Relaxed structures: CrTiHfN3

Shear strain was applied to CrTiHfN3 between [110] and [001]. The strain is the decrease of the right angle between them, in hundredths of a radian. Only the atoms relaxed in the strained cells.

CrTiHfN3 (I4mm), spin-polarized, relaxed in PBE (CP2K):
{"group": "I4mm", "cell": {"a": 3.08, "c": 12.937}, "sites": [["Cr", "2a", 0, 0, 0.6597], ["Hf", "2a", 0, 0, 0.329], ["N", "2a", 0, 0, 0.1653], ["N", "2a", 0, 0, 0.5019], ["N", "2a", 0, 0, 0.8319], ["Ti", "2a", 0, 0, 0.0121]]}

CrTiHfN3 (I4mm), +2.25% shear strain between [110] and [001], spin-polarized, relaxed in PBEsol (GPAW):
{"group": "Cm", "cell": {"a": 4.324, "b": 4.323, "c": 6.721, "beta": 107.47}, "sites": [["Cr", "2a", 0.1619, 0.5, 0.3206], ["Hf", "2a", 0.3304, 0, 0.6581], ["N", "2a", 0.0018, 0.5, 0.0066], ["N", "2a", 0.1642, 0, 0.3276], ["N", "2a", 0.3333, 0.5, 0.6646], ["Ti", "2a", 0.0083, 0, 0.0225]]}

CrTiHfN3 (I4mm), +2.25% shear strain between [110] and [001], spin-polarized, relaxed in PBE (CP2K):
{"group": "Cm", "cell": {"a": 4.356, "b": 4.356, "c": 6.779, "beta": 107.45}, "sites": [["Cr", "2a", 0.1607, 0.5, 0.3193], ["Hf", "2a", 0.3303, 0, 0.6581], ["N", "2a", 0.0008, 0.5, 0.004], ["N", "2a", 0.1658, 0, 0.3307], ["N", "2a", 0.3327, 0.5, 0.6638], ["Ti", "2a", 0.0097, 0, 0.0242]]}

CrTiHfN3 (I4mm), +4.5% shear strain between [110] and [001], spin-polarized, relaxed in PBEsol (GPAW):
{"group": "Cm", "cell": {"a": 4.324, "b": 4.323, "c": 6.676, "beta": 106.3}, "sites": [["Cr", "2a", 0.1636, 0.5, 0.3204], ["Hf", "2a", 0.3317, 0, 0.658], ["N", "2a", 0.0004, 0.5, 0.0066], ["N", "2a", 0.1646, 0, 0.3276], ["N", "2a", 0.3343, 0.5, 0.6647], ["Ti", "2a", 0.0055, 0, 0.0226]]}

CrTiHfN3 (I4mm), +4.5% shear strain between [110] and [001], spin-polarized, relaxed in PBE (CP2K):
{"group": "Cm", "cell": {"a": 4.357, "b": 4.356, "c": 6.733, "beta": 106.28}, "sites": [["Cr", "2a", 0.1618, 0.5, 0.3193], ["Hf", "2a", 0.3314, 0, 0.6581], ["N", "2a", 0.1664, 0, 0.3306], ["N", "2a", 0.3334, 0.5, 0.6638], ["N", "2a", 0.4997, 0, 0.004], ["Ti", "2a", 0.0074, 0, 0.0242]]}

CrTiHfN3 (I4mm), +6.75% shear strain between [110] and [001], spin-polarized, relaxed in PBEsol (GPAW):
{"group": "Cm", "cell": {"a": 4.326, "b": 4.323, "c": 6.631, "beta": 105.13}, "sites": [["Cr", "2a", 0.1651, 0.5, 0.3202], ["Hf", "2a", 0.3329, 0, 0.658], ["N", "2a", 0.1649, 0, 0.3276], ["N", "2a", 0.3352, 0.5, 0.6649], ["N", "2a", 0.4991, 0, 0.0066], ["Ti", "2a", 0.0028, 0, 0.0227]]}

CrTiHfN3 (I4mm), +6.75% shear strain between [110] and [001], spin-polarized, relaxed in PBE (CP2K):
{"group": "Cm", "cell": {"a": 4.358, "b": 4.356, "c": 6.688, "beta": 105.1}, "sites": [["Cr", "2a", 0.1629, 0.5, 0.3191], ["Hf", "2a", 0.3324, 0, 0.658], ["N", "2a", 0.1669, 0, 0.3306], ["N", "2a", 0.3341, 0.5, 0.6639], ["N", "2a", 0.4986, 0, 0.004], ["Ti", "2a", 0.0051, 0, 0.0243]]}
